Relaxed structures: Hf2TiGeO8

One point defect at a time was put into Hf2TiGeO8: O vacancy (next to 2 Hf and 1 Ti); O vacancy (next to 2 Ge and 1 Hf); Ti-on-Hf antisite. The perfect cell has 24 atoms. Its lattice was held, and the atoms relaxed.

Hf2TiGeO8 (P2/m), relaxed in HSE06:
{"group": "P2/m", "cell": {"a": 4.668, "b": 3.073, "c": 9.339, "beta": 91.07}, "sites": [["Ge", "1b", 0, 0.5, 0], ["Hf", "2m", 0.4984, 0, 0.2458], ["O", "2m", 0.1827, 0, 0.9085], ["O", "2m", 0.1866, 0, 0.4068], ["O", "2n", 0.2859, 0.5, 0.1417], ["O", "2n", 0.2977, 0.5, 0.6505], ["Ti", "1f", 0, 0.5, 0.5]]}

A neutral O vacancy (next to 2 Hf and 1 Ti) in Hf2TiGeO8 (P2/m), 24-atom cell, relaxed in HSE06:
23
Lattice="-4.6673 -3.0735 0.0436 4.6673 -3.0735 -0.0436 -0.0872 3.0735 9.3385" pbc="T T T"
Ge 0.018 -4.61 0.007
Ge 0.007 -1.537 0.014
O -0.835 -3.059 0.9
O 3.833 -3.088 0.857
O 1.355 -4.61 1.312
O 1.359 -1.537 1.308
Hf -2.326 -3.071 2.335
Hf 2.341 -3.076 2.291
O 3.232 -1.537 3.253
O 0.828 -3.114 3.754
O 0.828 0.041 3.754
Ti -4.598 -1.537 4.61
Ti -0.168 -1.537 4.732
O -0.988 -3.007 5.495
O -0.988 -0.066 5.495
O -3.397 -1.537 6.134
O 1.371 -1.537 6.053
Hf 2.264 -0.005 7.027
Hf -2.404 0.005 7.071
O -1.402 1.537 8.032
O -1.414 -1.537 8.051
O -3.898 0.004 8.525
O 0.77 -0.004 8.482

A neutral O vacancy (next to 2 Hf and 1 Ti) in Hf2TiGeO8 (P2/m), 24-atom cell, relaxed in PBEsol:
23
Lattice="-4.6745 -3.0713 0.0344 4.6745 -3.0713 -0.0344 -0.0689 3.0713 9.3515" pbc="T T T"
Ge 0.021 -4.607 0.018
Ge -0.003 -1.536 0.009
O 3.835 -3.095 0.887
O -0.84 -3.048 0.922
O 1.362 -4.607 1.327
O 1.373 -1.536 1.301
Hf -2.342 -3.083 2.342
Hf 2.333 -3.059 2.308
O 3.263 -1.536 3.258
O 0.805 -3.028 3.734
O 0.805 -0.043 3.734
Ti -4.553 -1.536 4.573
Ti -0.091 -1.536 4.821
O -0.978 -3.024 5.507
O -0.978 -0.047 5.507
O -3.366 -1.536 6.107
O 1.363 -1.536 6.074
Hf 2.295 0.003 7.043
Hf -2.379 -0.003 7.077
O -1.41 1.536 8.032
O -1.422 -1.536 8.064
O -3.894 0.004 8.506
O 0.781 -0.004 8.472

A neutral O vacancy (next to 2 Hf and 1 Ti) in Hf2TiGeO8 (P2/m), 24-atom cell, relaxed in r2SCAN:
23
Lattice="-4.676 -3.075 0.0363 4.676 -3.075 -0.0363 -0.0726 3.075 9.35" pbc="T T T"
Ge 0.018 -4.613 0.011
Ge 0.003 -1.538 0.012
O -0.838 -3.057 0.906
O 3.838 -3.093 0.869
O 1.355 -4.613 1.314
O 1.363 -1.538 1.298
Hf -2.334 -3.076 2.334
Hf 2.342 -3.074 2.297
O 3.25 -1.538 3.255
O 0.828 -3.081 3.748
O 0.828 0.006 3.748
Ti -4.587 -1.538 4.6
Ti -0.13 -1.538 4.771
O -0.981 -3.02 5.509
O -0.981 -0.055 5.509
O -3.379 -1.538 6.128
O 1.377 -1.538 6.068
Hf 2.284 -0.003 7.045
Hf -2.392 0.003 7.081
O -1.397 1.538 8.041
O -1.409 -1.538 8.065
O -3.895 0.006 8.519
O 0.781 -0.006 8.483

A neutral O vacancy (next to 2 Ge and 1 Hf) in Hf2TiGeO8 (P2/m), 24-atom cell, relaxed in HSE06:
23
Lattice="-4.6673 -3.0735 0.0436 4.6673 -3.0735 -0.0436 -0.0872 3.0735 9.3385" pbc="T T T"
Ge -0.009 -4.603 0.012
Ge -0.009 -1.544 0.012
O 3.842 -3.073 0.846
O 1.4 -4.594 1.312
O 1.4 -1.553 1.312
Hf 2.375 -3.073 2.282
Hf -2.482 -3.073 2.409
O 3.302 -1.488 3.207
O -1.365 -1.586 3.251
O 0.875 -3.073 3.807
O 0.825 0 3.778
Ti -0.055 -4.579 4.691
Ti -0.055 -1.568 4.691
O -0.919 -3.073 5.549
O -0.956 0 5.51
O 1.311 -1.509 6.036
O -3.356 -1.564 6.079
Hf -2.42 0 7.031
Hf 2.273 0 7.057
O -1.46 -1.503 8.012
O -1.46 1.503 8.012
O 0.781 0 8.446
O -3.936 0 8.507

A neutral O vacancy (next to 2 Ge and 1 Hf) in Hf2TiGeO8 (P2/m), 24-atom cell, relaxed in PBEsol:
23
Lattice="-4.6745 -3.0713 0.0344 4.6745 -3.0713 -0.0344 -0.0689 3.0713 9.3515" pbc="T T T"
Ge -0.001 -4.609 0.008
Ge -0.001 -1.534 0.008
O 3.865 -3.071 0.879
O 1.424 -4.577 1.317
O 1.424 -1.565 1.317
Hf 2.4 -3.071 2.314
Hf -2.502 -3.071 2.41
O -1.349 -1.604 3.243
O 3.326 -1.467 3.208
O 0.901 -3.071 3.821
O 0.83 0 3.785
Ti -0.049 -4.571 4.701
Ti -0.049 -1.571 4.701
O -0.968 0 5.505
O -0.921 -3.071 5.561
O -3.36 -1.572 6.085
O 1.314 -1.5 6.05
Hf -2.411 0 7.018
Hf 2.294 0 7.076
O -1.464 -1.494 8.023
O -1.464 1.494 8.023
O 0.791 0 8.447
O -3.927 0 8.493

A neutral O vacancy (next to 2 Ge and 1 Hf) in Hf2TiGeO8 (P2/m), 24-atom cell, relaxed in r2SCAN:
23
Lattice="-4.676 -3.075 0.0363 4.676 -3.075 -0.0363 -0.0726 3.075 9.35" pbc="T T T"
Ge -0.008 -4.608 0.013
Ge -0.008 -1.542 0.013
O 3.851 -3.075 0.859
O 1.409 -4.594 1.31
O 1.409 -1.556 1.31
Hf 2.385 -3.075 2.294
Hf -2.484 -3.075 2.404
O -1.357 -1.591 3.243
O 3.319 -1.484 3.206
O 0.894 -3.075 3.812
O 0.84 0 3.781
Ti -0.049 -4.582 4.699
Ti -0.049 -1.568 4.699
O -0.962 0 5.514
O -0.923 -3.075 5.559
O -3.357 -1.567 6.089
O 1.319 -1.508 6.053
Hf -2.416 0 7.036
Hf 2.289 0 7.075
O -1.45 -1.501 8.023
O -1.45 1.501 8.023
O -3.929 0 8.506
O 0.793 0 8.456

A neutral Ti-on-Hf antisite in Hf2TiGeO8 (P2/m), 24-atom cell, relaxed in HSE06:
24
Lattice="-4.6673 -3.0735 0.0436 4.6673 -3.0735 -0.0436 -0.0872 3.0735 9.3385" pbc="T T T"
Ge 0.017 -4.626 0.031
Ge 0.017 -1.521 0.031
O 3.792 -3.073 0.82
O -0.868 -3.073 0.949
O 1.356 -4.694 1.347
O 1.356 -1.453 1.347
Ti -2.276 -3.073 2.274
Hf 2.285 -3.073 2.266
O -1.473 -1.632 3.226
O 3.194 -1.441 3.183
O 0.802 0 3.744
O 0.846 -3.073 3.79
Ti -0.032 -1.519 4.632
Ti -4.7 -1.554 4.675
O -0.968 0 5.485
O -0.911 -3.073 5.56
O -3.349 -1.569 6.109
O 1.318 -1.504 6.066
Hf -2.421 0 7.041
Hf 2.328 0 7.034
O -1.409 -1.501 8.046
O -1.409 1.501 8.046
O -3.918 0 8.506
O 0.798 0 8.56

A neutral Ti-on-Hf antisite in Hf2TiGeO8 (P2/m), 24-atom cell, relaxed in PBEsol:
24
Lattice="-4.6745 -3.0713 0.0344 4.6745 -3.0713 -0.0344 -0.0689 3.0713 9.3515" pbc="T T T"
Ge 0.014 -4.616 0.031
Ge 0.014 -1.527 0.031
O 3.796 -3.071 0.839
O -0.865 -3.071 0.954
O 1.368 -4.687 1.356
O 1.368 -1.455 1.356
Ti -2.293 -3.071 2.287
Hf 2.3 -3.071 2.285
O -1.465 -1.627 3.235
O 3.21 -1.444 3.2
O 0.826 0 3.741
O 0.86 -3.071 3.794
Ti -0.025 -1.518 4.639
Ti -4.7 -1.553 4.673
O -0.963 0 5.491
O -0.903 -3.071 5.565
O -3.342 -1.574 6.11
O 1.332 -1.498 6.076
Hf -2.42 0 7.037
Hf 2.347 0 7.048
O -1.405 -1.493 8.048
O -1.405 1.493 8.048
O -3.909 0 8.497
O 0.826 0 8.559

A neutral Ti-on-Hf antisite in Hf2TiGeO8 (P2/m), 24-atom cell, relaxed in r2SCAN:
24
Lattice="-4.676 -3.075 0.0363 4.676 -3.075 -0.0363 -0.0726 3.075 9.35" pbc="T T T"
Ge 0.014 -4.625 0.03
Ge 0.014 -1.525 0.03
O 3.8 -3.075 0.831
O -0.867 -3.075 0.947
O 1.358 -4.69 1.346
O 1.358 -1.46 1.346
Ti -2.29 -3.075 2.282
Hf 2.295 -3.075 2.27
O -1.468 -1.626 3.229
O 3.208 -1.449 3.193
O 0.824 0 3.74
O 0.859 -3.075 3.79
Ti -0.026 -1.522 4.639
Ti -4.702 -1.553 4.675
O -0.963 0 5.497
O -0.909 -3.075 5.567
O -3.343 -1.569 6.115
O 1.333 -1.506 6.079
Hf 2.338 0 7.05
Hf -2.415 0 7.05
O -1.399 -1.502 8.056
O -1.399 1.502 8.056
O -3.91 0 8.506
O 0.815 0 8.561
